Relaxed structures: Hf3Sn2Se5Te5

One point defect at a time was put into Hf3Sn2Se5Te5: Se interstitial; Te interstitial. The perfect cell has 30 atoms. Its lattice was held, and the atoms relaxed.

A neutral Se interstitial in Hf3Sn2Se5Te5 (P1), 30-atom cell, relaxed in r2SCAN+D3(BJ):
31
Lattice="-0.0763 -3.877 -6.6277 0.0763 -3.877 6.6277 -16.9809 1.9385 -0.2024" pbc="T T T"
Se -14.556 -1.876 -5.376
Te -4.711 -3.835 -4.885
Te -3.258 -1.882 -3.383
Te -12.383 -1.874 -2.104
Se -5.626 -5.745 -2.011
Te -15.719 -3.812 -2.047
Te -15.802 0.062 -2.025
Se -9.063 -3.807 -1.934
Se -5.265 -1.87 -1.685
Se -1.997 -3.845 -1.46
Hf -10.072 -5.759 -0.402
Sn -3.595 -5.754 -0.37
Hf -10.062 -1.873 -0.358
Sn -6.902 -3.88 -0.342
Hf -13.419 -3.81 -0.267
Hf -13.463 0.058 -0.286
Sn -6.905 0.128 -0.343
Hf -16.685 -5.697 -0.144
Hf -16.69 -1.929 -0.142
Sn -3.057 -1.875 0.186
Se -8.043 -5.751 1.261
Se -14.48 -1.875 1.254
Se -8.045 -1.881 1.259
Te -11.224 0.07 1.437
Se -0.731 -5.753 1.519
Te -11.213 -3.826 1.455
Te -4.633 -3.794 1.737
Te -0.793 -1.873 1.887
Te -12.313 -1.878 4.515
Se -8.992 -3.825 4.689
Se -1.92 -3.787 5.168

A neutral Se interstitial in Hf3Sn2Se5Te5 (P1), 30-atom cell, relaxed in rVV10:
31
Lattice="-0.0702 -3.8983 -6.5221 0.0702 -3.8983 6.5221 -17.4848 1.9491 -0.1777" pbc="T T T"
Se -14.977 -1.888 -5.193
Te -4.864 -3.849 -4.776
Te -3.321 -1.886 -3.342
Se -5.832 -5.784 -2.137
Te -12.77 -1.886 -2.066
Te -16.104 -3.833 -2.039
Se -9.453 -3.831 -1.978
Te -16.196 0.063 -2.032
Se -5.425 -1.888 -1.626
Se -1.952 -3.884 -1.495
Hf -10.38 -5.791 -0.368
Sn -3.75 -5.784 -0.449
Sn -7.176 -3.895 -0.402
Sn -7.173 0.119 -0.401
Hf -10.369 -1.885 -0.333
Hf -13.819 -3.833 -0.192
Hf -13.867 0.061 -0.22
Hf -17.155 -5.731 -0.124
Hf -17.16 -1.936 -0.123
Sn -3.066 -1.885 0.263
Se -8.348 -5.785 1.304
Se -14.907 -1.883 1.328
Se -8.355 -1.889 1.315
Te -11.565 -3.844 1.518
Te -11.582 0.069 1.493
Se -0.639 -5.783 1.573
Te -4.796 -3.821 1.743
Te -0.704 -1.883 1.937
Te -12.707 -1.886 4.447
Se -9.383 -3.844 4.543
Se -1.881 -3.786 5.029

A neutral Te interstitial in Hf3Sn2Se5Te5 (P1), 30-atom cell, relaxed in r2SCAN+D3(BJ):
31
Lattice="-0.0763 -3.877 -6.6277 0.0763 -3.877 6.6277 -16.9809 1.9385 -0.2024" pbc="T T T"
Se -14.672 -1.935 -5.303
Te -4.837 -3.827 -4.749
Te -15.816 -3.878 -2.007
Te -12.476 -1.938 -2.01
Te -15.815 0.002 -1.975
Se -9.166 -3.88 -1.801
Se -5.744 -1.936 -1.829
Se -9.168 0.002 -1.801
Se -5.528 -5.817 -1.518
Se -2.104 -3.859 -1.389
Hf -10.185 -1.939 -0.274
Hf -10.169 -5.817 -0.241
Hf -13.522 -3.882 -0.181
Sn -7.014 -3.796 -0.194
Sn -3.654 -1.936 -0.204
Sn -7.018 -0.081 -0.191
Hf -13.528 0.004 -0.174
Hf -16.767 -5.791 -0.149
Hf -16.766 -1.964 -0.15
Sn -3.162 -5.814 0.294
Se -14.594 -1.943 1.321
Se -8.143 -5.813 1.383
Se -8.184 -1.94 1.417
Te -11.334 -3.875 1.568
Te -11.333 -0.002 1.569
Te -0.864 -1.939 1.787
Te -0.855 -5.814 1.942
Te -4.761 -3.927 1.881
Te -3.398 -1.938 3.398
Te -12.386 -1.939 4.623
Se -2.028 -3.895 5.237

A neutral Te interstitial in Hf3Sn2Se5Te5 (P1), 30-atom cell, relaxed in rVV10:
31
Lattice="-0.0702 -3.8983 -6.5221 0.0702 -3.8983 6.5221 -17.4848 1.9491 -0.1777" pbc="T T T"
Se -15.096 -1.945 -5.118
Te -4.994 -3.84 -4.645
Te -16.202 -3.9 -1.997
Te -12.868 -1.949 -1.967
Se -5.974 -1.946 -1.956
Te -16.189 0.002 -1.966
Se -9.553 -3.898 -1.839
Se -9.557 -0.001 -1.84
Se -5.732 -5.851 -1.491
Se -2.042 -3.844 -1.438
Sn -3.823 -1.949 -0.305
Hf -10.481 -5.849 -0.217
Sn -7.291 -3.818 -0.245
Hf -10.502 -1.95 -0.237
Sn -7.297 -0.08 -0.238
Hf -17.239 -5.825 -0.136
Hf -13.92 -3.901 -0.097
Hf -17.239 -1.971 -0.138
Hf -13.921 0.002 -0.09
Sn -3.161 -5.847 0.336
Se -8.453 -5.842 1.437
Se -15.024 -1.952 1.403
Se -8.497 -1.952 1.47
Te -11.684 -3.9 1.635
Te -11.679 0.002 1.637
Te -0.784 -1.949 1.836
Te -4.924 -3.958 1.88
Te -0.785 -5.846 1.983
Te -3.485 -1.95 3.323
Te -12.785 -1.949 4.562
Se -1.975 -3.954 5.083
